Relaxed structures: CoNi2Ag3Al6

In CoNi2Ag3Al6, every Al atom was replaced by In, Sn or Pt. Each began in the structure of CoNi2Ag3Al6, and the atoms and the lattice relaxed within its symmetry.

CoNi2Ag3Al6 (Pm), spin-polarized, relaxed in PBEsol:
{"group": "Pm", "cell": {"a": 6.911, "b": 2.893, "c": 8.689, "beta": 108.8}, "sites": [["Ag", "1a", 0.3541, 0, 0.8453], ["Ag", "1a", 0.64, 0, 0.665], ["Ag", "1a", 0.6696, 0, 0.1694], ["Al", "1b", 0.0018, 0.5, 0.7453], ["Al", "1b", 0.0222, 0.5, 0.2461], ["Al", "1b", 0.2826, 0.5, 0.5556], ["Al", "1b", 0.3158, 0.5, 0.102], ["Al", "1b", 0.657, 0.5, 0.4174], ["Al", "1b", 0.7259, 0.5, 0.9331], ["Co", "1a", 0.0222, 0, 0.9921], ["Ni", "1a", 0.3352, 0, 0.339], ["Ni", "1a", 0.9737, 0, 0.4897]]}

CoNi2Ag3In6 (Pm), relaxed in r2SCAN:
{"group": "Pm", "cell": {"a": 7.128, "b": 2.934, "c": 11.001, "beta": 108.66}, "sites": [["Ag", "1a", 0.3831, 0, 0.8842], ["Ag", "1a", 0.6345, 0, 0.1619], ["Ag", "1a", 0.638, 0, 0.7222], ["Co", "1a", 0.0211, 0, 0.9032], ["In", "1b", 0.0064, 0.5, 0.7048], ["In", "1b", 0.0072, 0.5, 0.2899], ["In", "1b", 0.2449, 0.5, 0.0933], ["In", "1b", 0.3233, 0.5, 0.5467], ["In", "1b", 0.6558, 0.5, 0.4162], ["In", "1b", 0.7662, 0.5, 0.9694], ["Ni", "1a", 0.3351, 0, 0.3107], ["Ni", "1a", 0.9846, 0, 0.4977]]}

CoNi2Ag3Sn6 (Pm), unstable to distortion according to a learned potential, relaxed in r2SCAN:
{"group": "Pm", "cell": {"a": 7.413, "b": 3.066, "c": 10.65, "beta": 104.7}, "sites": [["Ag", "1a", 0.0165, 0, 0.3348], ["Ag", "1a", 0.5151, 0, 0.8747], ["Ag", "1a", 0.5426, 0, 0.2288], ["Co", "1a", 0.9675, 0, 0.9524], ["Ni", "1a", 0.5503, 0, 0.6032], ["Ni", "1a", 0.9988, 0, 0.6349], ["Sn", "1b", 0.1868, 0.5, 0.8459], ["Sn", "1b", 0.1954, 0.5, 0.1517], ["Sn", "1b", 0.2496, 0.5, 0.5551], ["Sn", "1b", 0.7341, 0.5, 0.4659], ["Sn", "1b", 0.7713, 0.5, 0.7657], ["Sn", "1b", 0.7719, 0.5, 0.0869]]}

CoNi2Ag3Pt6 (Pm), spin-polarized, relaxed in r2SCAN (doubtful):
{"group": "Pm", "cell": {"a": 7.601, "b": 2.765, "c": 9.13, "beta": 110.93}, "sites": [["Ag", "1a", 0.3632, 0, 0.8612], ["Ag", "1a", 0.5983, 0, 0.6658], ["Ag", "1a", 0.6809, 0, 0.1644], ["Co", "1a", 0.0603, 0, 0.9736], ["Ni", "1a", 0.3378, 0, 0.3678], ["Ni", "1a", 0.9463, 0, 0.4574], ["Pt", "1b", 0.0334, 0.5, 0.2369], ["Pt", "1b", 0.2443, 0.5, 0.567], ["Pt", "1b", 0.3463, 0.5, 0.1338], ["Pt", "1b", 0.6493, 0.5, 0.4212], ["Pt", "1b", 0.7666, 0.5, 0.9374], ["Pt", "1b", 0.9733, 0.5, 0.7136]]}

CoNi2Ag3Sn6 (Pm), held on the lattice of CoNi2Ag3Al6, relaxed in PBEsol:
{"group": "Pm", "cell": {"a": 6.911, "b": 2.893, "c": 8.689, "beta": 108.79}, "sites": [["Ag", "1a", 0.3634, 0, 0.8559], ["Ag", "1a", 0.6211, 0, 0.6596], ["Ag", "1a", 0.6768, 0, 0.1671], ["Co", "1a", 0.0388, 0, 0.9905], ["Ni", "1a", 0.3377, 0, 0.3583], ["Ni", "1a", 0.9584, 0, 0.4632], ["Sn", "1b", 0.023, 0.5, 0.2412], ["Sn", "1b", 0.2728, 0.5, 0.5727], ["Sn", "1b", 0.3344, 0.5, 0.109], ["Sn", "1b", 0.6539, 0.5, 0.4191], ["Sn", "1b", 0.7243, 0.5, 0.9256], ["Sn", "1b", 0.9953, 0.5, 0.7379]]}

CoNi2Ag3Sn6 (Pm), held on the lattice of CoNi2Ag3Al6, relaxed in r2SCAN:
{"group": "Pm", "cell": {"a": 6.912, "b": 2.915, "c": 8.693, "beta": 108.66}, "sites": [["Ag", "1a", 0.3653, 0, 0.8569], ["Ag", "1a", 0.6203, 0, 0.6594], ["Ag", "1a", 0.6766, 0, 0.1662], ["Co", "1a", 0.0415, 0, 0.9903], ["Ni", "1a", 0.3353, 0, 0.359], ["Ni", "1a", 0.9566, 0, 0.4625], ["Sn", "1b", 0.0224, 0.5, 0.2413], ["Sn", "1b", 0.2713, 0.5, 0.5723], ["Sn", "1b", 0.3347, 0.5, 0.1104], ["Sn", "1b", 0.6522, 0.5, 0.4184], ["Sn", "1b", 0.728, 0.5, 0.9257], ["Sn", "1b", 0.9957, 0.5, 0.7376]]}
